Crystal record: FeCuNi5 (Imm2)

This crystal was modelled from FeNi6 (Immm; itself made from Ni by substitution) by replacing 16.7% of the Ni by Pt in an ordered pattern, then replacing Pt by Cu.

Method
Structure relaxed by PBEsol in the program VASP. Also run on that structure: r2SCAN (VASP). Relaxed separately: the machine-learned potential SevenNet-0.

Computing times, on virtual CPUs of a shared Intel Xeon server
Method | k-points | One run
PBEsol (VASP) | 13×13×13 | not given
r2SCAN (VASP) | 13×13×13 | not given
SevenNet-0 | n/a | under 1 s on 1 CPU
PBEsol+DMFT (w2dynamics) | 14×14×14 | 20 min on 16 CPUs
One run is the wall time to compute the 7-atom cell from scratch, at fixed geometry with those k-points, plus any analysis of its bands, orbitals and charges, which differs between methods. DMFT's k-points and times are for primitive cells, which can have fewer atoms, and one run covers its bands and all the iterations of its loop.

The density of states is a broadened average over interpolated bands, and can be 20% or more from the value at the Fermi level itself. The spins were started parallel, and another order may lie lower.

Structure
The crystal is orthorhombic (Imm2). Its primitive cell in extended XYZ format, in Å:
7
Lattice="-2.4616 0 0 0 3.51 0 1.2308 -1.755 -8.6084" pbc="T T T"
Fe 0 0 -0.041
Cu 0 0 -7.357
Ni -1.231 1.755 -6.133
Ni 0 0 -4.905
Ni -1.231 1.755 -3.683
Ni 0 0 -2.472
Ni -1.231 1.755 -1.233

Properties
Property | PBEsol | SevenNet-0 | r2SCAN
Formation energy (eV/atom) | 0.011 | 0.023 | n/a
Spin moment per atom (μB) | 0.79 | n/a | 0.89
Volume per atom (Å³) | 10.63 | 10.91 | n/a
Bulk modulus (GPa) | n/a | 188 | n/a
Density of states at E_F (states/eV per atom) | 1.18 | n/a | 0.95

It has no band gap in PBEsol, and the states at the Fermi level are mainly Ni d. Dynamical mean-field theory (PBEsol+DMFT in w2dynamics; U = 6.6 eV and J = 0.82 eV on Fe d; U = 8.5 eV and J = 0.93 eV on Ni d) describes the paramagnet at 600 K. Such results depend on U and J. The paramagnet is a bad metal, in which d electrons of Fe scatter too strongly to form quasiparticles, so it has no mass enhancement. It has unscreened d moments of up to 2.4 μB.

Stability
At 0 K, SevenNet-0 finds no imaginary vibration in a supercell of 56 atoms.